Relaxed structures: NiO2

Biaxial strain was applied to NiO2 in the (0001) plane. Positive strain is tensile. The atoms and the rest of the lattice relaxed, so that the only stress is the imposed one.

NiO2 (R-3m), unstable to distortion according to a learned potential, relaxed in PBE+D3(BJ) (VASP):
{"group": "R-3m", "cell": {"a": 2.814, "c": 14.318}, "sites": [["Ni", "3a", 0, 0, 0], ["O", "6c", 0, 0, 0.3994]]}

NiO2 (R-3m), -1.2% biaxial strain in the (0001) plane, relaxed in PBE+D3(BJ) (VASP):
{"group": "R-3m", "cell": {"a": 2.781, "c": 14.415}, "sites": [["Ni", "3a", 0, 0, 0], ["O", "6c", 0, 0, 0.4]]}

NiO2 (R-3m), +1.2% biaxial strain in the (0001) plane, relaxed in PBE+D3(BJ) (VASP):
{"group": "R-3m", "cell": {"a": 2.848, "c": 14.223}, "sites": [["Ni", "3a", 0, 0, 0], ["O", "6c", 0, 0, 0.3988]]}

NiO2 (R-3m), +2.4% biaxial strain in the (0001) plane, relaxed in PBE+D3(BJ) (VASP):
{"group": "R-3m", "cell": {"a": 2.882, "c": 14.115}, "sites": [["Ni", "3a", 0, 0, 0], ["O", "6c", 0, 0, 0.3983]]}

NiO2 (R-3m), +2.4% biaxial strain in the (0001) plane, other dimensions held, relaxed in PBE+D3(BJ) (VASP):
{"group": "R-3m", "cell": {"a": 2.882, "c": 14.317}, "sites": [["Ni", "3a", 0, 0, 0], ["O", "6c", 0, 0, 0.3974]]}
